Computed properties of NaSnSb (R3m)

This crystal was derived from RbSnSb (R3m) by replacing Rb by Na.

Method
r2SCAN: meta-GGA DFT (VASP), gave the structure
PBEsol: plane-wave DFT (Quantum ESPRESSO), relaxed for itself
PET-OMat-S+D3(BJ): machine-learned potential, relaxed for itself
SCAN: meta-GGA DFT (GPAW), at the r2SCAN geometry

Computing times, on virtual CPUs of a shared Intel Xeon server
Method | k-points | One run
r2SCAN (VASP) | 8×8×8 | not given
PBEsol (Quantum ESPRESSO) | 8×8×8 | 7.4 min on 1 CPU
SCAN (GPAW) | 8×8×8 | not given
mBEEF (VASP) | 8×8×8 | not given
HSE06 (VASP) | 5×5×5 | not given
HSE12s (VASP) | 5×5×5 | not given
PET-OMat-S+D3(BJ) | n/a | under 1 s on 1 CPU
One run is the wall time to compute the 3-atom cell from scratch, at fixed geometry with those k-points, plus any analysis of its bands, orbitals and charges, which differs between methods.

Spin-orbit coupling is left out of the properties listed below, though the crystal holds Sb.

Properties
Band gap (eV): r2SCAN gives 0.14, PBEsol gives 0.00, SCAN gives 0.05
Formation energy (eV/atom): r2SCAN gives −0.324, PBEsol gives −0.230, PET-OMat-S+D3(BJ) gives −0.248
Volume per atom (Å³): r2SCAN gives 31.99, PBEsol gives 31.34, PET-OMat-S+D3(BJ) gives 30.46
Bulk modulus (GPa): PBEsol gives 25, PET-OMat-S+D3(BJ) gives 26
Shear modulus (GPa): PBEsol gives 13, PET-OMat-S+D3(BJ) gives 15
Debye temperature from elasticity (K): PBEsol gives 175, PET-OMat-S+D3(BJ) gives 185
Highest TO phonon at Γ (cm⁻¹): PET-OMat-S+D3(BJ) gives 177

Local-orbital vdW-DF2 in the program SIESTA disagrees on the volume per atom, giving 35.50 Å³.

Stability
At 0 K, PBEsol in the program VASP finds no imaginary vibration at the zone centre.

Structure
The crystal is trigonal (R3m). Its primitive cell in extended XYZ format, in Å:
3
Lattice="4.3147 0 0 -2.1574 -3.7366 0 0 2.4911 -5.9528" pbc="T T T"
Na 0 0 -0.019
Sn 0 0 -3.674
Sb 2.157 -1.246 -2.194